Relaxed structures: HfO2

In HfO2, every Hf atom was replaced by Ti, Zr or Sn. Each began in the structure of HfO2, and the atoms and the lattice relaxed within its symmetry.

HfO2 (Pmn21), relaxed in PBEsol (our DFT code):
{"group": "Pmn2_1", "cell": {"a": 3.406, "b": 5.134, "c": 3.79}, "sites": [["Hf", "2a", 0, 0.2373, 0.9975], ["O", "2a", 0, 0.0542, 0.5048], ["O", "2a", 0, 0.5687, 0.6582]]}

HfO2 (Pmn21), relaxed in AM05 (VASP):
{"group": "Pmn2_1", "cell": {"a": 3.391, "b": 5.111, "c": 3.776}, "sites": [["Hf", "2a", 0, 0.2371, 0.9979], ["O", "2a", 0, 0.0538, 0.5048], ["O", "2a", 0, 0.5684, 0.6579]]}

HfO2 (Pmn21), relaxed in MS1 (VASP):
{"group": "Pmn2_1", "cell": {"a": 3.421, "b": 5.16, "c": 3.756}, "sites": [["Hf", "2a", 0, 0.2387, 0.0011], ["O", "2a", 0, 0.0571, 0.5089], ["O", "2a", 0, 0.5703, 0.6504]]}

TiO2 (Pmmn), relaxed in PBEsol (our DFT code) (doubtful):
{"group": "Pmmn", "origin": 2, "cell": {"a": 2.999, "b": 3.714, "c": 6.268}, "sites": [["O", "2b", 0.25, 0.75, 0.0794], ["O", "2b", 0.25, 0.75, 0.6618], ["Ti", "2a", 0.25, 0.25, 0.1752]]}

TiO2 (Pmmn), relaxed in AM05 (VASP) (doubtful: it relaxed to a cell whose proportions differ from the given one's by over 8%):
{"group": "Pmmn", "origin": 2, "cell": {"a": 2.999, "b": 3.725, "c": 6.832}, "sites": [["O", "2b", 0.25, 0.75, 0.0733], ["O", "2b", 0.25, 0.75, 0.6884], ["Ti", "2a", 0.25, 0.25, 0.1609]]}

TiO2 (Pmmn), relaxed in r2SCAN (our DFT code):
{"group": "Pmmn", "origin": 2, "cell": {"a": 3.018, "b": 3.715, "c": 6.121}, "sites": [["O", "2b", 0.25, 0.75, 0.0813], ["O", "2b", 0.25, 0.75, 0.6534], ["Ti", "2a", 0.25, 0.25, 0.1811]]}

TiO2 (Pmmn), relaxed in MS1 (VASP):
{"group": "Pmmn", "origin": 2, "cell": {"a": 3.018, "b": 3.758, "c": 6.301}, "sites": [["O", "2b", 0.25, 0.75, 0.0779], ["O", "2b", 0.25, 0.75, 0.662], ["Ti", "2a", 0.25, 0.25, 0.1739]]}

SnO2 (Pmn21), unstable to distortion according to a learned potential, relaxed in PBEsol (our DFT code) (doubtful):
{"group": "Pmn2_1", "cell": {"a": 3.555, "b": 5.402, "c": 3.56}, "sites": [["O", "2a", 0, 0.0679, 0.5572], ["O", "2a", 0, 0.5681, 0.5456], ["Sn", "2a", 0, 0.2497, 0.0577]]}

SnO2 (Pmn21), unstable to distortion according to a learned potential, relaxed in AM05 (VASP) (doubtful: it relaxed to a cell whose proportions differ from the given one's by over 8%):
{"group": "Pmn2_1", "cell": {"a": 3.409, "b": 5.21, "c": 3.771}, "sites": [["O", "2a", 0, 0.0536, 0.6026], ["O", "2a", 0, 0.5692, 0.4561], ["Sn", "2a", 0, 0.2379, 0.1019]]}

SnO2 (Pmn21), unstable to distortion according to a learned potential, relaxed in r2SCAN (our DFT code):
{"group": "Pmn2_1", "cell": {"a": 3.474, "b": 5.34, "c": 3.639}, "sites": [["O", "2a", 0, 0.067, 0.5851], ["O", "2a", 0, 0.5747, 0.4868], ["Sn", "2a", 0, 0.2434, 0.0886]]}

TiO2 (Pmn21), held on the lattice of HfO2, relaxed in PBEsol (our DFT code):
{"group": "Pmn2_1", "cell": {"a": 3.406, "b": 5.134, "c": 3.79}, "sites": [["O", "2a", 0, 0.0954, 0.5585], ["O", "2a", 0, 0.6173, 0.5621], ["Ti", "2a", 0, 0.2186, 0.0399]]}

TiO2 (Pmn21), held on the lattice of HfO2, relaxed in AM05 (VASP):
{"group": "Pmn2_1", "cell": {"a": 3.391, "b": 5.111, "c": 3.776}, "sites": [["O", "2a", 0, 0.0935, 0.555], ["O", "2a", 0, 0.6135, 0.5634], ["Ti", "2a", 0, 0.2198, 0.0421]]}
